Relaxed structures: CoNi3Cu2

The outermost plane of Ni on both faces of a (0001) film of CoNi3Cu2 was replaced by Ru, Pd or Pt. The film has 24 atoms in its cell. They relaxed, at the in-plane lattice that an earlier step gave it.

A (0001) film of CoNi3Cu2, about 12 Å thick, spin-polarized, relaxed in PBEsol:
24
Lattice="4.9342 0 0 -2.4671 4.2732 0 0 0 23.2611" pbc="T T F"
Co 2.467 1.424 6.542
Ni 0 1.424 6.566
Ni -1.234 3.561 6.566
Ni 1.234 3.561 6.566
Cu 0 0 8.586
Cu -1.233 2.137 8.59
Cu 1.233 2.137 8.59
Cu 0 4.272 8.59
Ni 1.235 0.713 10.643
Ni 3.699 0.713 10.643
Ni 2.467 2.847 10.643
Co 0 2.849 10.678
Ni 0 1.426 12.618
Co 2.467 1.424 12.583
Ni -1.232 3.56 12.618
Ni 1.232 3.56 12.618
Cu 0 0 14.675
Cu 2.467 0.001 14.671
Cu 1.234 2.136 14.671
Cu 3.7 2.136 14.671
Ni 1.233 0.712 16.695
Ni 3.701 0.712 16.695
Co 0 2.849 16.719
Ni 2.467 2.85 16.695

A (0001) film of CoNi3Cu2, about 12 Å thick, with Ru for the outermost Ni, spin-polarized, relaxed in PBEsol:
24
Lattice="4.9342 0 0 -2.4671 4.2732 0 0 0 23.1765" pbc="T T F"
Ru 0 1.424 6.359
Co 2.467 1.424 6.406
Ru -1.234 3.561 6.359
Ru 1.234 3.561 6.359
Cu 0 0 8.544
Cu 2.467 0.004 8.539
Cu 1.237 2.135 8.539
Cu 3.698 2.135 8.539
Ni 1.236 0.714 10.602
Ni 3.698 0.714 10.602
Co 0 2.849 10.632
Ni 2.467 2.846 10.602
Co 2.467 1.424 12.544
Ni 0 1.428 12.574
Ni -1.231 3.559 12.574
Ni 1.231 3.559 12.574
Cu 0 0 14.633
Cu -1.23 2.138 14.637
Cu 1.23 2.138 14.637
Cu 0 4.27 14.637
Ru 1.233 0.712 16.818
Ru 3.701 0.712 16.818
Co 0 2.849 16.771
Ru 2.467 2.849 16.818

A (0001) film of CoNi3Cu2, about 12 Å thick, with Pd for the outermost Ni, spin-polarized, relaxed in PBEsol:
24
Lattice="4.9342 0 0 -2.4671 4.2732 0 0 0 23.1765" pbc="T T F"
Pd 0 1.424 6.342
Pd -1.234 3.561 6.342
Pd 1.234 3.561 6.342
Co 2.467 1.424 6.435
Cu 2.467 0.004 8.546
Cu 1.237 2.134 8.546
Cu 3.697 2.134 8.546
Cu 0 0 8.555
Ni 1.236 0.714 10.604
Ni 3.698 0.714 10.604
Co 0 2.849 10.634
Ni 2.467 2.846 10.604
Co 2.467 1.424 12.542
Ni 0 1.427 12.573
Ni -1.231 3.559 12.573
Ni 1.231 3.559 12.573
Cu 0 0 14.622
Cu -1.23 2.139 14.63
Cu 1.23 2.139 14.63
Cu 0 4.269 14.63
Co 0 2.849 16.742
Pd 1.233 0.712 16.835
Pd 3.701 0.712 16.835
Pd 2.467 2.849 16.835

A (0001) film of CoNi3Cu2, about 12 Å thick, with Pt for the outermost Ni, spin-polarized, relaxed in PBEsol:
24
Lattice="4.9342 0 0 -2.4671 4.2732 0 0 0 23.1765" pbc="T T F"
Pt 0 1.424 6.322
Pt -1.234 3.561 6.322
Pt 1.234 3.561 6.322
Co 2.467 1.424 6.374
Cu 2.467 0.007 8.549
Cu 1.24 2.133 8.549
Cu 3.694 2.133 8.549
Cu 0 0 8.563
Ni 1.237 0.714 10.606
Ni 3.698 0.714 10.606
Co 0 2.849 10.631
Ni 2.467 2.845 10.606
Co 2.467 1.424 12.546
Ni 0 1.428 12.57
Ni -1.231 3.559 12.57
Ni 1.231 3.559 12.57
Cu 0 0 14.614
Cu -1.227 2.14 14.627
Cu 1.227 2.14 14.627
Cu 0 4.266 14.627
Co 0 2.849 16.803
Pt 1.233 0.712 16.855
Pt 3.701 0.712 16.855
Pt 2.467 2.849 16.855
